Monoclinic Y4S5Te from first principles

Y4S5Te was modelled from Bi4S5Te (C2/m) by replacing Bi by Y.

Structure relaxed by r2SCAN in our DFT code. Relaxed separately: the hybrid HSE06 (our DFT code), PBEsol (our DFT code) and the machine-learned potential PET-OMAD-S.

Computing times, on virtual CPUs of a shared AMD EPYC server
Method | k-points | One run
r2SCAN (our DFT code) | 8×4×8 | 1.9 min on 1 CPU
r2SCAN (VASP) | 8×4×8 | not given
PBEsol (our DFT code) | 8×4×8 | 68 s on 1 CPU
HSE06 (our DFT code) | 8×4×8 | 63 s on 8 CPUs
PET-OMAD-S | n/a | under 1 s on 1 CPU
One run is the wall time to compute the 10-atom cell from scratch, at fixed geometry with those k-points, plus any analysis of its bands, orbitals and charges, which differs between methods.

Spin-orbit coupling is left out of the properties listed below, though the crystal holds Te. The formation energy's elemental references include the S8 molecule.

data_Y4S5Te
_symmetry_space_group_name_H-M 'C2/m'
_symmetry_Int_Tables_number 12
_cell_length_a 17.291
_cell_length_b 4.045
_cell_length_c 8.348
_cell_angle_alpha 90
_cell_angle_beta 108.38
_cell_angle_gamma 90
loop_
_atom_site_label
_atom_site_fract_x
_atom_site_fract_y
_atom_site_fract_z
S1 0 0 0.5
S2 0.3404 0 0.1139
S3 0.6648 0 0.3296
Te1 0 0 0
Y1 0.1901 0 0.138
Y2 0.5065 0 0.2803

At 0 K, PBEsol finds no imaginary vibration at the zone centre.

Band gap (eV): r2SCAN gives 0.68, HSE06 gives 1.14, PBEsol gives 0.16
Formation energy (eV/atom): r2SCAN gives −2.200, HSE06 gives −2.135, PBEsol gives −1.919, PET-OMAD-S gives −1.926
Volume per atom (Å³): r2SCAN gives 27.70, HSE06 gives 27.74, PBEsol gives 26.57, PET-OMAD-S gives 26.44
Bulk modulus (GPa): PBEsol gives 38, PET-OMAD-S gives 42
Harmonic-mean hole mass (m_e): r2SCAN gives 0.61, HSE06 gives 0.58
Shear modulus (GPa): PBEsol gives 23, PET-OMAD-S gives 25

In r2SCAN the gap is direct; the valence edge is mainly S p and Te p; the conduction edge is mainly Y d.